Orthorhombic TaNbAs2O10 from first principles

This crystal was modelled from TaNbV2O10 (Amm2; itself made from Ta2O5 by substitution) by replacing V by As.

r2SCAN: meta-GGA DFT, gave the structure
HSE06: hybrid DFT, relaxed for itself
PBEsol: plane-wave DFT, relaxed for itself
SevenNet-0: machine-learned potential, relaxed for itself

Computing times, on virtual CPUs of a shared AMD EPYC server
Method | k-points | One run
r2SCAN | 4×4×4 | 49 s on 1 CPU
PBEsol | 4×4×4 | 37 s on 1 CPU
r2SCAN+D3(BJ) | 4×4×4 | 56 s on 1 CPU
HSE06 | 3×3×3 | 94 s on 1 CPU
HISS | 3×3×3 | 1.7 min on 1 CPU
SevenNet-0 | n/a | under 1 s on 1 CPU
One run is the wall time to compute the 14-atom cell from scratch, at fixed geometry with those k-points, plus any analysis of its bands, orbitals and charges, which differs between methods. Semilocal runs correct the energies, forces and stresses of HSE06 and HISS for a coarse k-mesh, and a single run's time leaves them out.

The HSE06 k-mesh is coarse, which can put its gap about 0.05 eV off.

Band gap (eV): r2SCAN gives 3.72, HSE06 gives 4.96, PBEsol gives 3.18
Formation energy (eV/atom): r2SCAN gives −2.019, HSE06 gives −1.932, PBEsol gives −1.906
Volume per atom (Å³): r2SCAN gives 14.73, HSE06 gives 14.70, PBEsol gives 14.80, SevenNet-0 gives 15.53
Mean static permittivity: r2SCAN gives 13.8, PBEsol gives 14.2
Bulk modulus (GPa): HSE06 gives 111, PBEsol gives 101, SevenNet-0 gives 87
Harmonic-mean hole mass (m_e): r2SCAN gives 1.77, PBEsol gives 1.77

In r2SCAN the gap is indirect; the valence edge is mainly O p. The hybrid HISS in a DFT program disagrees on the harmonic-mean hole mass, giving 2.71 m_e.

At 0 K, r2SCAN finds no imaginary vibration at the zone centre.

Orthorhombic, Amm2 (No. 38), with a = 6.782 Å, b = 6.750 Å, c = 9.010 Å
O 2a (0, 0, 0.990), 4c (0.294, 0, 0.192), 4d (0, 0.228, 0.314), 2b (1/2, 0, 0.491), 4c (0.206, 0, 0.692), 4e (1/2, 0.271, 0.314)
As 2a (0, 0, 0.798), 2b (1/2, 0, 0.299)
Nb 2a (0, 0, 0.200)
Ta 2b (1/2, 0, 0.700)

Ta has 5 O at 1.85 to 1.99 Å; Nb has 5 O at 1.85 to 1.99 Å; As has 5 O at 1.70 to 1.84 Å.